Crystal record: SrCaCl4 (P4/nmm)

SrCaCl4 was modelled from SrCl2 (Fm-3m) by making a 2 + 2 superlattice of Sr and Ca (001) planes.

The geometry is from PBEsol (Quantum ESPRESSO, 40 Ry cutoff) under symmetry constraints. Single-point runs followed with the hybrid HSE06 (VASP). Values from the machine-learned potential PET-MAD-S 1.6 follow a separate relaxation.

Computing times, on virtual CPUs of a shared Intel Xeon server
Method | k-points | One run
PBEsol (Quantum ESPRESSO) | 6×6×2 | 3.9 min on 2 CPUs
r2SCAN (GPAW) | 6×6×2 | not given
TASK (VASP) | 6×6×2 | not given
CAM-B3LYP (VASP) | 3×3×1 | not given
HSE06 (VASP) | 3×3×1 | not given
HSE06+BSE (VASP) | 4×4×2 | not given
PET-MAD-S 1.6 | n/a | under 1 s on 1 CPU
One run is the wall time to compute the 12-atom cell from scratch, at fixed geometry with those k-points, plus any analysis of its bands, orbitals and charges, which differs between methods. The time of a method with +BSE in its name includes its semilocal bands and screening, but not the run whose gap it borrows.

A machine-learned potential finds that this structure, once disturbed, distorts and gains at least 10 meV per atom.

Property | Method and value
Band gap (eV) | PBEsol gives 4.94, HSE06 gives 6.49
Formation energy (eV/atom) | PBEsol gives −2.504, PET-MAD-S 1.6 gives −2.790
Volume per atom (Å³) | PBEsol gives 25.84, PET-MAD-S 1.6 gives 26.74
Mean static permittivity | PBEsol gives 9.2
Bulk modulus (GPa) | PBEsol gives 41, PET-MAD-S 1.6 gives 42
Long-wavelength refractive index | PBEsol gives 1.77

In PBEsol the gap is direct in this ordered cell; the valence edge is mainly Cl p. CAM-B3LYP typically makes a semiconductor's gap 2.5 eV too wide. The hybrid CAM-B3LYP in the program VASP disagrees on the band gap, giving 9.48 eV. Excitons were added by the Bethe-Salpeter equation (HSE06+BSE, in VASP), on PBEsol bands moved rigidly to the gap of HSE06. The equation's k-mesh and limited bands can put its refractive index 5% off, or 10% near the absorption edge. HSE06's gap is often 1 to 3 eV too narrow in a wide-gap crystal, and about 1 eV in a thin film, which puts the excitons too low by as much, and an index up to 15% too high. In HSE06+BSE, the mean refractive index at 589 nm is 1.88.

At 0 K, PBEsol finds no imaginary vibration at the zone centre, though r2SCAN in the program GPAW finds a vibration that is very soft or unstable.

The crystal is tetragonal (P4/nmm). Its primitive cell in POSCAR format:
SrCaCl4
1.0
4.7793 0 0
0 4.7793 0
0 0 13.5731
Cl Ca Sr
8 2 2
Direct
0.5 0 0.125
0.5 0 0.625
0 0.5 0.3669
0 0.5 0.8831
0 0.5 0.125
0 0.5 0.625
0.5 0 0.3669
0.5 0 0.8831
0 0 0.004
0.5 0.5 0.246
0 0 0.4961
0.5 0.5 0.7539